Relaxed structures: Hf3TaTi4Si8

One point defect at a time was put into Hf3TaTi4Si8: Ti vacancy (site 3 of 4); Hf-on-Ti antisite (site 3 of 4); Ta interstitial. The perfect cell has 32 atoms. Its lattice was held, and the atoms relaxed.

Hf3TaTi4Si8 (Pm), relaxed in PBEsol (VASP):
{"group": "Pm", "cell": {"a": 5.074, "b": 3.664, "c": 13.458, "beta": 100.27}, "sites": [["Hf", "1a", 0.1105, 0, 0.2086], ["Hf", "1a", 0.9856, 0, 0.464], ["Hf", "1b", 0.416, 0.5, 0.7892], ["Si", "1a", 0.2327, 0, 0.9041], ["Si", "1a", 0.3595, 0, 0.6428], ["Si", "1a", 0.4742, 0, 0.3937], ["Si", "1a", 0.5652, 0, 0.1436], ["Si", "1b", 0.0447, 0.5, 0.6077], ["Si", "1b", 0.17, 0.5, 0.3526], ["Si", "1b", 0.8201, 0.5, 0.0954], ["Si", "1b", 0.9323, 0.5, 0.8605], ["Ta", "1a", 0.8702, 0, 0.7176], ["Ti", "1a", 0.7434, 0, 0.9615], ["Ti", "1b", 0.2803, 0.5, 0.0383], ["Ti", "1b", 0.5316, 0.5, 0.5361], ["Ti", "1b", 0.6517, 0.5, 0.2841]]}

A neutral Ti vacancy (site 3 of 4) in Hf3TaTi4Si8 (Pm), 32-atom cell, relaxed in PBEsol (VASP):
31
Lattice="-5.0538 3.6637 0.4552 -5.0538 -3.6637 0.4552 3.8528 0 12.9491" pbc="T T T"
Ti -3.715 -1.832 0.828
Ti -3.677 1.832 0.82
Si -6.121 -1.832 1.823
Si -6.075 1.832 1.825
Si -2.364 -0.042 2.188
Si -7.417 0.042 2.643
Hf 0.297 -0.012 2.746
Hf -4.757 0.012 3.201
Ti -2.102 1.832 3.977
Si -4.637 -1.832 5.077
Si -4.566 1.832 5.145
Si -3.085 -0.054 5.443
Si -8.139 0.054 5.898
Hf -0.609 0.02 6.241
Hf -5.663 -0.02 6.696
Ti -3.031 -1.832 7.421
Ti -3.01 1.832 7.412
Si -0.523 -1.832 8.114
Si -0.503 1.832 8.135
Si 1.038 -0.008 8.456
Si -4.016 0.008 8.911
Ta -1.527 -0.003 9.675
Ta -6.581 0.003 10.13
Hf -3.893 -1.832 10.841
Hf -3.906 1.832 10.85
Si -1.38 -1.832 11.562
Si -1.377 1.832 11.556
Si 0.087 0.003 12.012
Si -4.967 -0.003 12.468
Ti 2.597 -0.002 12.532
Ti -2.457 0.002 12.987

A neutral Hf-on-Ti antisite (site 3 of 4) in Hf3TaTi4Si8 (Pm), 32-atom cell, relaxed in PBEsol (VASP):
32
Lattice="-5.0538 3.6637 0.4552 -5.0538 -3.6637 0.4552 3.8528 0 12.9491" pbc="T T T"
Ti -3.671 -1.832 0.827
Ti -3.681 1.832 0.817
Si -6.056 -1.832 1.799
Si -6.067 1.832 1.789
Si -2.37 0.025 2.076
Si -7.424 -0.025 2.531
Hf 0.315 -0.003 2.743
Hf -4.739 0.003 3.199
Hf -2.102 -1.832 3.968
Ti -2.111 1.832 3.965
Si -4.647 -1.832 5.12
Si -4.592 1.832 5.125
Si -3.15 0.016 5.565
Si -8.204 -0.016 6.02
Hf -0.639 -0.002 6.243
Hf -5.693 0.002 6.698
Ti -3.014 -1.832 7.416
Ti -3.014 1.832 7.427
Si -0.502 -1.832 8.134
Si -0.506 1.832 8.136
Si 1.039 0.001 8.463
Si -4.015 -0.001 8.918
Ta -1.519 -0.006 9.68
Ta -6.573 0.006 10.136
Hf -3.895 -1.832 10.845
Hf -3.895 1.832 10.845
Si -1.37 -1.832 11.561
Si -1.371 1.832 11.555
Si 0.093 -0.001 12.001
Si -4.961 0.001 12.457
Ti 2.608 0.002 12.534
Ti -2.446 -0.002 12.989

A neutral Ta interstitial in Hf3TaTi4Si8 (Pm), 32-atom cell, relaxed in PBEsol (VASP):
33
Lattice="-5.0538 3.6637 0.4552 -5.0538 -3.6637 0.4552 3.8528 0 12.9491" pbc="T T T"
Ti -3.708 -1.939 0.763
Ti -3.754 1.885 0.78
Si -6.152 1.801 1.71
Si -6.031 -1.854 1.771
Si -2.427 0.137 1.777
Si -7.475 -0.054 2.609
Hf 0.254 -0.159 2.782
Hf -4.792 0.007 3.131
Ti -2.676 -1.443 3.355
Ta -2.134 1.651 3.991
Ti -6.858 0.954 4.983
Si -4.586 -2.039 5.105
Si -4.511 1.588 5.236
Si -3.091 -0.277 5.573
Si -3.199 3.328 5.87
Hf -0.635 -0.202 6.269
Hf -5.617 -0.304 6.822
Ti -2.997 -2.025 7.51
Ti -2.985 1.505 7.519
Si -0.481 -2.024 8.165
Si -0.478 1.603 8.214
Si 1.048 -0.202 8.482
Si -4.021 -0.199 9.003
Ta -1.519 -0.176 9.707
Ta -6.577 -0.149 10.15
Hf -3.889 -1.999 10.866
Hf -3.895 1.712 10.862
Si -1.378 1.712 11.545
Si -1.364 -1.931 11.557
Si 0.072 -0.088 12.021
Si -4.976 -0.101 12.399
Ti 2.61 -0.06 12.465
Ti -2.477 -0.087 12.983
